Relaxed structures: Sn3ZnO4

Sheets with different numbers of (001) layers were taken from layered Sn3ZnO4, stacked as in the bulk. Indices refer to the conventional cell of the ordered crystal (Pmm2). Each sheet stands free in vacuum, and its atoms and in-plane lattice relaxed.

A sheet of Sn3ZnO4 (Pmm2), 3 layers, relaxed in PBE+D3(BJ) (VASP):
24
Lattice="7.7525 0 0 0 3.8406 0 0 0 24.6949" pbc="T T F"
Sn 1.87 0 6.425
Sn 5.882 0 6.425
O 3.876 0 7.44
O 1.9 1.92 7.609
O 5.853 1.92 7.609
O 0 0 7.662
Zn 3.876 1.92 8.048
Sn 0 1.92 8.799
Sn 1.901 0 11.193
Sn 5.852 0 11.193
O 3.876 0 12.313
O 0 0 12.354
O 1.904 1.92 12.355
O 5.848 1.92 12.355
Zn 3.876 1.92 12.863
Sn 0 1.92 13.511
Sn 1.861 0 15.921
Sn 5.892 0 15.921
O 3.876 0 16.974
O 0 0 17.14
O 1.893 1.92 17.103
O 5.86 1.92 17.103
Zn 3.876 1.92 17.495
Sn 0 1.92 18.304
